Trigonal Hf5TaC4 from first principles

This crystal was modelled from Ti5TaC4 (P3m1; itself made from Ti3C2 by substitution) by replacing Ti by Hf.

How was it computed?
We optimised the atoms and lattice with plane-wave PBE in VASP, keeping the symmetry. For comparison we relaxed it with the machine-learned potential PET-OMat-S.

Computing times, on virtual CPUs of a shared server
Method | k-points | One run
PBE (VASP) | 12×12×2 | 2.1 min on 4 CPUs
PET-OMat-S | n/a | under 1 s on 1 CPU
One run is the wall time to compute the 10-atom cell from scratch, at fixed geometry with those k-points, plus any analysis of its bands, orbitals and charges, which differs between methods.

A machine-learned potential finds that this structure, once disturbed, distorts and gains at least 91 meV per atom. The density of states is a broadened average over interpolated bands, and can be 20% or more from the value at the Fermi level itself. The formation energy's elemental references include diamond-cubic C.

Where are the atoms?
The crystal is trigonal (P3m1). Its primitive cell in extended XYZ format, in Å:
10
Lattice="3.2666 0 0 -1.6333 2.829 0 0 0 16.194" pbc="T T T"
C 1.633 0.943 14.724
C 0 1.886 6.754
C 1.633 0.943 9.538
C 0 1.886 1.328
Hf 1.633 0.943 5.59
Hf 1.633 0.943 2.484
Hf 0 1.886 10.703
Hf 0 0 16.138
Hf 0 0 8.142
Ta 0 1.886 13.664

What is known of its stability?
At 0 K, PET-OMat-S finds it unstable, with imaginary vibration at the zone centre (down to 33i cm⁻¹).

What does the calculation predict?
Property | PBE | PET-OMat-S
Formation energy (eV/atom) | −0.702 | −0.706
Volume per atom (Å³) | 14.96 | 14.96
Density of states at E_F (states/eV per atom) | 0.51 | n/a

It has no band gap in PBE, and the states at the Fermi level are mainly Hf d and Ta d.